Relaxed structures: KSnSb

In KSnSb, every Sn atom was replaced by Zn or Hg. Each began in the structure of KSnSb, and the atoms and the lattice relaxed within its symmetry.

KSnSb (P63mc), relaxed in WC (GPAW):
{"group": "P6_3mc", "cell": {"a": 4.365, "c": 12.957}, "sites": [["K", "2b", "1/3", "2/3", 0.999], ["Sb", "2b", "1/3", "2/3", 0.6878], ["Sn", "2a", 0, 0, 0.2977]]}

KHgSb (P63mc), unstable to distortion according to a learned potential, relaxed in WC (GPAW):
{"group": "P6_3mc", "cell": {"a": 4.821, "c": 11.542}, "sites": [["Hg", "2a", 0, 0, 0.2404], ["K", "2b", "1/3", "2/3", 0.0227], ["Sb", "2b", "1/3", "2/3", 0.7214]]}

KHgSb (P63mc), unstable to distortion according to a learned potential, relaxed in r2SCAN (VASP):
{"group": "P6_3mc", "cell": {"a": 4.861, "c": 11.628}, "sites": [["Hg", "2a", 0, 0, 0.2395], ["K", "2b", "1/3", "2/3", 0.0237], ["Sb", "2b", "1/3", "2/3", 0.7213]]}

KZnSb (P63mc), held on the lattice of KSnSb, relaxed in PBEsol (VASP):
{"group": "P6_3mc", "cell": {"a": 4.377, "c": 12.972}, "sites": [["K", "2b", "1/3", "2/3", 0.023], ["Sb", "2b", "1/3", "2/3", 0.7261], ["Zn", "2a", 0, 0, 0.2353]]}
